Computed properties of ZnSn4SeTe4 (I4mm)

This crystal was derived from PbSn4SeTe4 (I4mm; itself made from PbSn4Te5 by substitution) by replacing Pb by Zn.

Method
We optimised the atoms and lattice with plane-wave PBE, keeping the symmetry. For comparison we relaxed it with the machine-learned potential PET-MAD-S 1.6.

Computing times, on virtual CPUs of a shared Intel Xeon (Granite Rapids) server
Method | k-points | One run
PBE | 7×7×7 | 3.1 min on 2 CPUs
PET-MAD-S 1.6 | n/a | under 1 s on 1 CPU
One run is the wall time to compute the 10-atom cell from scratch, at fixed geometry with those k-points, plus any analysis of its bands, orbitals and charges, which differs between methods.

A machine-learned potential finds that this structure, once disturbed, distorts and gains at least 20 meV per atom. The density of states is a broadened average over interpolated bands, and can be 20% or more from the value at the Fermi level itself. The orbitals' densities at the program's own Fermi level add up to more than the PBE density of states. Two such values in three are over 10% too low, and some by half.

Structure
The crystal is tetragonal (I4mm). Its primitive cell in POSCAR format:
ZnSn4SeTe4
1.0
0 -4.4354 0
4.4354 0 0
-2.2177 -2.2177 15.4348
Se Sn Te Zn
1 4 4 1
Direct
0.2988 0.7012 0.4024
0.5961 0.4039 0.8079
0.2046 0.7954 0.5909
0.8014 0.1986 0.3973
0.4 0.6 0.2001
0.9076 0.0924 0.1847
0.498 0.502 0.004
0.0927 0.9073 0.8146
0.7 0.3 0.6
0.0009 0.9991 0.9981

Properties
Property | Method and value
Formation energy (eV/atom) | PBE gives −0.258, PET-MAD-S 1.6 gives −0.271
Volume per atom (Å³) | PBE gives 30.36, PET-MAD-S 1.6 gives 29.97
Density of states at E_F (states/eV per atom) | PBE gives 0.12

It has no band gap in PBE, and the states at the Fermi level are mainly Te p and Sn p.

Stability
At 0 K, PET-MAD-S 1.6 finds it unstable, with imaginary vibration at the zone centre (down to 93i cm⁻¹).